Relaxed structures: Co3S4

A uniaxial stress strained Co3S4 along [001]. Positive strain is tensile. The atoms and the rest of the lattice relaxed, so that the only stress is the imposed one.

Co3S4 (Fd-3m), relaxed in RPBE (SIESTA):
{"group": "Fd-3m", "origin": 2, "cell": {"a": 9.418}, "sites": [["Co", "8b", 0.125, 0.125, 0.625], ["Co", "16c", 0, 0, 0], ["S", "32e", 0.0073, 0.0073, 0.2427]]}

Co3S4 (Fd-3m), -0.8% uniaxial strain along [001], relaxed in PBE (VASP):
{"group": "I4_1/amd", "origin": 2, "cell": {"a": 6.586, "c": 9.214}, "sites": [["Co", "4a", 0, 0.25, 0.875], ["Co", "8d", 0, 0, 0.5], ["S", "16h", 0, 0.0158, 0.2559]]}

Co3S4 (Fd-3m), -0.8% uniaxial strain along [001], relaxed in RPBE (SIESTA):
{"group": "I4_1/amd", "origin": 2, "cell": {"a": 6.678, "c": 9.342}, "sites": [["Co", "4a", 0, 0.25, 0.875], ["Co", "8d", 0, 0, 0.5], ["S", "16h", 0, 0.0158, 0.2559]]}

Co3S4 (Fd-3m), +0.8% uniaxial strain along [001], relaxed in PBE (VASP):
{"group": "I4_1/amd", "origin": 2, "cell": {"a": 6.55, "c": 9.362}, "sites": [["Co", "4b", 0, 0.25, 0.375], ["Co", "8c", 0, 0, 0], ["S", "16h", 0, 0.0133, 0.7585]]}

Co3S4 (Fd-3m), +0.8% uniaxial strain along [001], relaxed in RPBE (SIESTA):
{"group": "I4_1/amd", "origin": 2, "cell": {"a": 6.642, "c": 9.493}, "sites": [["Co", "4b", 0, 0.25, 0.375], ["Co", "8c", 0, 0, 0], ["S", "16h", 0, 0.0134, 0.7586]]}

Co3S4 (Fd-3m), +1.6% uniaxial strain along [001], relaxed in PBE (VASP):
{"group": "I4_1/amd", "origin": 2, "cell": {"a": 6.534, "c": 9.436}, "sites": [["Co", "4b", 0, 0.25, 0.375], ["Co", "8c", 0, 0, 0], ["S", "16h", 0, 0.0122, 0.7597]]}

Co3S4 (Fd-3m), +1.6% uniaxial strain along [001], relaxed in r2SCAN (VASP):
{"group": "I4_1/amd", "origin": 2, "cell": {"a": 6.508, "c": 9.401}, "sites": [["Co", "4b", 0, 0.25, 0.375], ["Co", "8c", 0, 0, 0], ["S", "16h", 0, 0.0122, 0.7599]]}

Co3S4 (Fd-3m), +1.6% uniaxial strain along [001], relaxed in RPBE (SIESTA):
{"group": "I4_1/amd", "origin": 2, "cell": {"a": 6.625, "c": 9.568}, "sites": [["Co", "4b", 0, 0.25, 0.375], ["Co", "8c", 0, 0, 0], ["S", "16h", 0, 0.0123, 0.7597]]}

Co3S4 (Fd-3m), +1.6% uniaxial strain along [001], other dimensions held, relaxed in PBE (VASP):
{"group": "I4_1/amd", "origin": 2, "cell": {"a": 6.568, "c": 9.436}, "sites": [["Co", "4b", 0, 0.25, 0.375], ["Co", "8c", 0, 0, 0], ["S", "16h", 0, 0.013, 0.7592]]}

Co3S4 (Fd-3m), +1.6% uniaxial strain along [001], other dimensions held, relaxed in RPBE (SIESTA):
{"group": "I4_1/amd", "origin": 2, "cell": {"a": 6.659, "c": 9.568}, "sites": [["Co", "4b", 0, 0.25, 0.375], ["Co", "8c", 0, 0, 0], ["S", "16h", 0, 0.0131, 0.7592]]}
